Relaxed structures: InGa4NAs4

Films of InGa4NAs4 with (010) faces were cut to different thicknesses. Each has the bulk's composition, and bare surfaces. Indices refer to the conventional cell of the ordered crystal (Cm). The in-plane lattice was held at the bulk's, and all atoms relaxed.

InGa4NAs4 (Cm), relaxed in r2SCAN+D3(BJ)-ATM:
{"group": "Cm", "cell": {"a": 12.826, "b": 3.899, "c": 9.582, "beta": 120.23}, "sites": [["As", "2a", 0.0186, 0, 0.7841], ["As", "2a", 0.0935, 0.5, 0.1448], ["As", "2a", 0.199, 0, 0.5709], ["As", "2a", 0.3897, 0, 0.3102], ["Ga", "2a", 0.1038, 0.5, 0.4051], ["Ga", "2a", 0.2267, 0, 0.8436], ["Ga", "2a", 0.2892, 0.5, 0.1469], ["Ga", "2a", 0.4707, 0.5, 0.0033], ["In", "2a", 0.408, 0, 0.5919], ["N", "2a", 0.3008, 0.5, 0.9491]]}

The (010) surface of InGa4NAs4 (Cm), 3.9 Å film, relaxed in r2SCAN:
20
Lattice="11.5528 -0.0064 0 -2.6057 9.2546 0 0 0 14.954" pbc="T T F"
As -0.407 3.97 5.803
As 1.32 8.092 5.887
As 5.131 2.655 6.256
As 9.785 0.354 6.429
Ga 3.399 1.022 6.819
In -0.429 6.369 6.836
Ga 9.674 2.663 7.214
Ga 1.417 3.327 7.235
N 1.698 1.471 7.407
Ga 0.379 0.132 7.476
Ga 4.852 4.756 7.478
N 6.171 6.095 7.547
Ga 2.594 7.294 7.74
Ga 5.891 7.951 7.719
In 6.65 1.738 8.118
Ga 7.873 5.646 8.135
As 2.705 4.984 8.525
As -1.948 7.286 8.698
As 8.4 3.462 9.067
As 4.067 8.594 9.151

The (010) surface of InGa4NAs4 (Cm), 3.9 Å film, relaxed in PBEsol:
20
Lattice="11.5172 0.0005 0 -2.5922 9.2356 0 0 0 14.954" pbc="T T F"
As -0.409 3.966 5.818
As 1.302 8.073 5.857
As 5.112 2.656 6.226
As 9.754 0.369 6.414
Ga 3.397 1.015 6.828
In -0.415 6.355 6.875
Ga 9.65 2.666 7.249
Ga 1.42 3.323 7.248
N 1.699 1.466 7.432
Ga 0.377 0.128 7.481
Ga 4.84 4.746 7.473
N 6.162 6.084 7.522
Ga 2.595 7.284 7.705
Ga 5.883 7.941 7.707
In 6.639 1.737 8.079
Ga 7.86 5.633 8.126
As 2.699 4.987 8.54
As -1.943 7.273 8.728
As 8.356 3.455 9.097
As 4.053 8.584 9.136

The (010) surface of InGa4NAs4 (Cm), 5.9 Å film, relaxed in r2SCAN:
30
Lattice="11.5528 -0.0064 0 -2.6057 9.2546 0 0 0 16.9081" pbc="T T F"
As 4.855 2.54 6.109
As 10.427 0.258 6.237
As 0.228 3.808 6.164
As 1.255 8.224 6.202
In -0.407 6.286 6.653
Ga 9.84 2.532 6.778
Ga 4.78 4.848 6.864
N 6.227 6.043 6.87
Ga 6.077 7.912 6.889
Ga 3.026 1.138 6.958
Ga 0.132 0.223 8.454
N 1.775 1.454 8.454
In 6.058 1.941 8.454
Ga 1.186 3.403 8.454
As 8.246 3.368 8.454
As 2.937 5.208 8.454
Ga 7.321 5.687 8.454
As 9.396 7.021 8.454
Ga 2.159 7.59 8.454
As 4.333 8.707 8.454
Ga 3.026 1.138 9.95
Ga 4.78 4.848 10.044
N 6.227 6.043 10.038
Ga 6.077 7.912 10.019
Ga 9.84 2.532 10.13
In -0.407 6.286 10.255
As 10.427 0.258 10.671
As 0.228 3.808 10.744
As 1.255 8.224 10.706
As 4.855 2.54 10.799

The (010) surface of InGa4NAs4 (Cm), 5.9 Å film, relaxed in PBEsol:
30
Lattice="11.5172 0.0005 0 -2.5922 9.2356 0 0 0 16.9081" pbc="T T F"
As 4.838 2.531 6.102
As 10.414 0.262 6.234
As 0.247 3.797 6.159
As 1.268 8.217 6.193
In -0.384 6.271 6.675
Ga 9.817 2.535 6.793
Ga 4.765 4.84 6.872
N 6.221 6.028 6.855
Ga 6.075 7.902 6.901
Ga 3.007 1.14 6.961
Ga 0.123 0.24 8.454
N 1.759 1.454 8.454
In 6.006 1.938 8.454
Ga 1.169 3.395 8.454
As 8.204 3.359 8.454
As 2.914 5.201 8.454
Ga 7.297 5.679 8.454
As 9.37 7.024 8.454
Ga 2.126 7.587 8.454
As 4.313 8.692 8.454
Ga 3.007 1.14 9.947
Ga 4.765 4.84 10.036
Ga 6.075 7.902 10.007
Ga 9.817 2.535 10.115
N 6.221 6.028 10.053
In -0.384 6.271 10.233
As 10.414 0.262 10.674
As 0.247 3.797 10.749
As 1.268 8.217 10.715
As 4.838 2.531 10.806

The (010) surface of InGa4NAs4 (Cm), 7.8 Å film, relaxed in r2SCAN:
40
Lattice="11.5528 -0.0064 0 -2.6057 9.2546 0 0 0 18.8621" pbc="T T F"
As 4.807 2.52 6.007
As 10.423 0.305 6.188
As 0.285 3.846 6.176
As 1.213 8.181 6.221
Ga 9.9 2.578 6.838
In -0.432 6.266 6.836
Ga 4.85 4.77 6.956
N 6.239 6.028 7.021
Ga 6.162 7.903 6.965
Ga 3.111 1.098 7.108
In 6.242 1.849 8.126
Ga 0.151 0.284 8.348
Ga 2.305 7.44 8.301
Ga 1.282 3.383 8.404
As 8.273 3.426 8.438
As 4.412 8.631 8.438
N 1.815 1.433 8.53
As 3.075 5.123 8.544
As 9.352 7.08 8.538
Ga 7.309 5.71 8.567
As 10.155 0.493 10.318
Ga 2.835 1.086 10.296
As 4.878 2.456 10.324
N 6.289 6.057 10.333
As -0.062 4.007 10.424
As 1.194 8.057 10.424
Ga 4.625 4.909 10.514
Ga 5.755 8.007 10.458
Ga 9.385 2.81 10.561
In -0.837 6.48 10.736
N 1.765 1.404 11.841
Ga 7.584 5.722 11.754
Ga 0.376 0.145 11.906
Ga 1.688 3.278 11.897
In 6.647 1.636 12.026
Ga 2.82 7.209 12.024
As 8.292 3.55 12.641
As 3.343 4.935 12.674
As 4.759 8.47 12.687
As 9.281 7.144 12.855

The (010) surface of InGa4NAs4 (Cm), 7.8 Å film, relaxed in PBEsol:
40
Lattice="11.5172 0.0005 0 -2.5922 9.2356 0 0 0 18.8621" pbc="T T F"
As 4.792 2.507 5.997
As 10.412 0.313 6.184
As 0.308 3.838 6.186
As 1.204 8.173 6.203
Ga 9.883 2.579 6.866
In -0.418 6.25 6.867
Ga 4.838 4.753 6.962
N 6.233 6.011 7
Ga 6.166 7.891 6.971
Ga 3.103 1.102 7.124
In 6.211 1.851 8.128
Ga 2.284 7.426 8.282
Ga 0.15 0.302 8.352
Ga 1.273 3.375 8.425
As 4.393 8.615 8.425
N 1.809 1.434 8.545
As 8.245 3.423 8.454
As 9.317 7.083 8.545
As 3.062 5.114 8.552
Ga 7.282 5.702 8.564
As 10.116 0.496 10.31
Ga 2.82 1.084 10.298
As 4.855 2.465 10.317
N 6.271 6.052 10.317
As -0.07 3.997 10.437
As 1.19 8.041 10.408
Ga 5.735 7.993 10.437
Ga 4.613 4.92 10.51
Ga 9.339 2.808 10.58
In -0.844 6.468 10.734
Ga 7.565 5.72 11.738
Ga 0.375 0.135 11.9
N 1.77 1.393 11.862
Ga 1.704 3.273 11.891
In 6.637 1.633 11.995
Ga 2.828 7.197 11.996
As 8.259 3.556 12.659
As 3.357 4.93 12.678
As 4.771 8.456 12.676
As 9.254 7.125 12.865

The (010) surface of InGa4NAs4 (Cm), 7.8 Å film, relaxed in r2SCAN+D3(BJ)-ATM:
40
Lattice="11.5222 -0.0088 0 -2.6007 9.2219 0 0 0 18.8621" pbc="T T F"
As 4.79 2.51 6.004
As 10.399 0.301 6.189
As 0.291 3.83 6.18
As 1.209 8.15 6.223
Ga 9.875 2.568 6.844
In -0.433 6.241 6.847
Ga 4.832 4.751 6.959
N 6.223 6.004 7.02
Ga 6.145 7.876 6.967
Ga 3.101 1.094 7.112
In 6.223 1.843 8.122
Ga 0.15 0.284 8.349
Ga 2.295 7.413 8.302
Ga 1.277 3.372 8.409
As 8.252 3.413 8.44
As 4.397 8.6 8.44
N 1.81 1.427 8.534
As 9.325 7.053 8.545
As 3.065 5.104 8.55
Ga 7.288 5.688 8.568
As 10.127 0.489 10.312
Ga 2.827 1.081 10.294
As 4.865 2.446 10.317
N 6.271 6.033 10.328
As -0.063 3.994 10.422
As 1.19 8.028 10.422
Ga 4.611 4.891 10.513
Ga 5.738 7.978 10.453
Ga 9.356 2.798 10.56
In -0.839 6.458 10.74
N 1.763 1.397 11.843
Ga 7.562 5.701 11.75
Ga 0.372 0.144 11.903
Ga 1.684 3.269 11.895
In 6.629 1.626 12.015
Ga 2.813 7.183 12.018
As 8.27 3.535 12.639
As 3.338 4.916 12.673
As 4.752 8.437 12.682
As 9.251 7.117 12.858
